Relaxed structures: MgZnO2

A uniaxial stress strained MgZnO2 along [001]. Positive strain is tensile. Indices refer to the conventional cell of the ordered crystal (Pmn21). On the hexagonal axes of the simpler crystal in which Mg and Zn aren't told apart, [001] is of the type <0001>. The atoms and the rest of the lattice relaxed, so that the only stress is the imposed one.

MgZnO2 (Pmn21), relaxed in PBE:
{"group": "Pmn2_1", "cell": {"a": 3.299, "b": 11.378, "c": 5.227}, "sites": [["Mg", "2a", 0, 0.79, 0.5023], ["Mg", "2a", 0, 0.9592, 0.9976], ["O", "2a", 0, 0.2906, 0.1173], ["O", "2a", 0, 0.4582, 0.6212], ["O", "2a", 0, 0.7932, 0.1193], ["O", "2a", 0, 0.9577, 0.6136], ["Zn", "2a", 0, 0.2914, 0.5014], ["Zn", "2a", 0, 0.4581, 0.0061]]}

MgZnO2 (Pmn21), -0.8% uniaxial strain along [001], relaxed in PBE:
{"group": "Pmn2_1", "cell": {"a": 3.307, "b": 11.406, "c": 5.185}, "sites": [["Mg", "2a", 0, 0.79, 0.5035], ["Mg", "2a", 0, 0.9593, 0.999], ["O", "2a", 0, 0.2906, 0.116], ["O", "2a", 0, 0.4582, 0.6197], ["O", "2a", 0, 0.7932, 0.1179], ["O", "2a", 0, 0.9577, 0.6125], ["Zn", "2a", 0, 0.2914, 0.5027], ["Zn", "2a", 0, 0.458, 0.0073]]}

MgZnO2 (Pmn21), -1.6% uniaxial strain along [001], relaxed in PBE:
{"group": "Pmn2_1", "cell": {"a": 3.315, "b": 11.436, "c": 5.144}, "sites": [["Mg", "2a", 0, 0.79, 0.5048], ["Mg", "2a", 0, 0.9593, 0.0005], ["O", "2a", 0, 0.2906, 0.1145], ["O", "2a", 0, 0.4582, 0.6182], ["O", "2a", 0, 0.7932, 0.1165], ["O", "2a", 0, 0.9577, 0.6113], ["Zn", "2a", 0, 0.2914, 0.5041], ["Zn", "2a", 0, 0.458, 0.0086]]}

MgZnO2 (Pmn21), -2.4% uniaxial strain along [001], relaxed in PBE:
{"group": "Pmn2_1", "cell": {"a": 3.323, "b": 11.465, "c": 5.102}, "sites": [["Mg", "2a", 0, 0.79, 0.5062], ["Mg", "2a", 0, 0.9594, 0.0021], ["O", "2a", 0, 0.2906, 0.1131], ["O", "2a", 0, 0.4583, 0.6166], ["O", "2a", 0, 0.7932, 0.1151], ["O", "2a", 0, 0.9577, 0.6101], ["Zn", "2a", 0, 0.2915, 0.5056], ["Zn", "2a", 0, 0.4579, 0.0099]]}

MgZnO2 (Pmn21), -2.4% uniaxial strain along [001], other dimensions held, relaxed in PBE:
{"group": "Pmn2_1", "cell": {"a": 3.299, "b": 11.378, "c": 5.102}, "sites": [["Mg", "2a", 0, 0.7901, 0.5054], ["Mg", "2a", 0, 0.9594, 0.0011], ["O", "2a", 0, 0.2904, 0.1139], ["O", "2a", 0, 0.4582, 0.6175], ["O", "2a", 0, 0.7934, 0.1161], ["O", "2a", 0, 0.9577, 0.6108], ["Zn", "2a", 0, 0.2913, 0.5048], ["Zn", "2a", 0, 0.4579, 0.0092]]}
